Relaxed structures: Y2Sc2AlN5

One point defect at a time was put into Y2Sc2AlN5: N vacancy (next to 6 Sc); Sc vacancy; Sc-on-Y antisite. The perfect cell has 30 atoms. Its lattice was held, and the atoms relaxed.

A neutral N vacancy (next to 6 Sc) in Y2Sc2AlN5 (R-3m), 30-atom cell, relaxed in PBEsol (VASP):
{"group": "C2/m", "cell": {"a": 5.6, "b": 9.7, "c": 13.209, "beta": 98.12}, "sites": [["Al", "2b", 0, 0.5, 0], ["Al", "4g", 0, 0.1649, 0], ["N", "4h", 0, 0.3336, 0.5], ["N", "4i", 0.1012, 0.5, 0.3058], ["N", "4i", 0.1938, 0, 0.0841], ["N", "8j", 0.1024, 0.1672, 0.3057], ["N", "8j", 0.1953, 0.3339, 0.0842], ["Sc", "4i", 0.1832, 0.5, 0.6015], ["Sc", "8j", 0.2089, 0.1753, 0.6015], ["Y", "4i", 0.1013, 0, 0.8046], ["Y", "8j", 0.1026, 0.3332, 0.8088]]}

A neutral Sc vacancy in Y2Sc2AlN5 (R-3m), 30-atom cell, spin-polarized, relaxed in PBEsol (VASP):
29
Lattice="-4.85 -2.8002 0 4.85 -2.8002 0 1.6167 0.9334 13.0766" pbc="T T T"
Al 0 -5.558 0.01
Al -1.652 -2.821 0.005
Al 1.654 -2.821 0.01
N 1.615 -4.667 1.088
N 0 -1.867 1.082
N 3.233 -1.868 1.088
Y 0 -3.697 2.589
Y -1.585 -0.952 2.589
Y 1.586 -0.951 2.588
N -1.745 -2.874 3.909
N 1.745 -2.874 3.908
N 4.85 -2.653 3.908
Sc -3.233 -1.867 5.271
Sc 3.234 -1.867 5.271
N 0 -3.881 6.619
N 3.106 -3.66 6.619
N 1.744 -0.86 6.619
Sc -1.579 -2.778 7.757
Sc 1.578 -2.775 7.757
Sc 0.002 -0.046 7.757
N -3.234 -1.869 9.135
N 0.001 -1.866 9.083
N 3.232 -1.866 9.135
Y 0 -3.742 10.513
Y 3.226 -3.729 10.513
Y 1.624 -0.929 10.539
N -1.61 -2.796 11.97
N 1.615 -2.804 11.97
N 4.846 -2.8 11.97

A neutral Sc-on-Y antisite in Y2Sc2AlN5 (R-3m), 30-atom cell, relaxed in PBEsol (VASP):
30
Lattice="-4.85 -2.8002 0 4.85 -2.8002 0 1.6167 0.9334 13.0766" pbc="T T T"
Al 0 -5.521 0.027
Al -1.548 -2.84 0.027
Al 1.548 -2.84 0.027
N 1.539 -4.622 1.159
N 0 -1.956 1.159
N 3.31 -1.822 1.159
Y -1.617 -0.933 2.502
Y 1.617 -0.933 2.502
Sc 0 -3.734 2.602
N -1.575 -2.824 3.937
N 1.575 -2.824 3.938
N 4.85 -2.752 3.937
Sc 1.611 -4.664 5.227
Sc 0 -1.873 5.227
Sc 3.238 -1.864 5.226
N -0.001 -3.734 6.524
N -1.616 -0.934 6.517
N 1.617 -0.933 6.517
Sc -1.617 -2.8 7.801
Sc 1.617 -2.8 7.805
Sc 0 0 7.801
N 1.617 -4.666 9.099
N 0.001 -1.867 9.099
N 3.232 -1.868 9.099
Y -0.008 -3.738 10.549
Y -1.608 -0.938 10.549
Y 1.617 -0.924 10.549
N -1.617 -2.8 12.002
N 1.617 -2.8 11.967
N 0 0 12.002
